Computed properties of TaNb5C3N3 (P-62m)

TaNb5C3N3 was built from TaNb5N6 (P-62m; itself made from NbN by substitution) by making a 2 + 2 superlattice of N and C (0001) planes.

How was it computed?
Structure relaxed by r2SCAN in the program VASP. Relaxed separately: PBEsol (VASP) and the machine-learned potential SevenNet-0.

Computing times, on virtual CPUs of a shared server
Method | k-points | One run
r2SCAN (VASP) | 7×7×3 | 2.8 min on 8 CPUs
PBEsol (VASP) | 7×7×3 | 4.9 min on 2 CPUs
rSCAN (VASP) | 7×7×3 | 4.4 min on 6 CPUs
SevenNet-0 | n/a | under 1 s on 1 CPU
One run is the wall time to compute the 24-atom cell from scratch, at fixed geometry with those k-points, plus any analysis of its bands, orbitals and charges, which differs between methods.

The density of states is a broadened average over interpolated bands, and can be 20% or more from the value at the Fermi level itself. The formation energy's elemental references include diamond-cubic C.

Where are the atoms?
data_TaNb5C3N3
_symmetry_space_group_name_H-M 'P-62m'
_symmetry_Int_Tables_number 189
_cell_length_a 5.255
_cell_length_b 5.255
_cell_length_c 10.961
_cell_angle_alpha 90
_cell_angle_beta 90
_cell_angle_gamma 120
loop_
_atom_site_label
_atom_site_fract_x
_atom_site_fract_y
_atom_site_fract_z
C1 0 0.6679 0.3729
N1 0 0.6697 0.1226
Nb1 0 0.3351 0
Nb2 0 0.3355 0.5
Nb3 0.3333 0.6667 0.2547
Ta1 0 0 0.2556

What does the calculation predict?
Property | Method and value
Formation energy (eV/atom) | r2SCAN gives −0.985, PBEsol gives −0.968, SevenNet-0 gives −0.729
Volume per atom (Å³) | r2SCAN gives 10.92, PBEsol gives 10.69, SevenNet-0 gives 11.20
Bulk modulus (GPa) | SevenNet-0 gives 273
Density of states within 0.4 eV of E_F (states/eV per atom) | r2SCAN gives 0.37, PBEsol gives 0.38

It has no band gap in r2SCAN, and the states at the Fermi level are mainly Nb d.

What is known of its stability?
At 0 K, SevenNet-0 finds no imaginary vibration at the zone centre.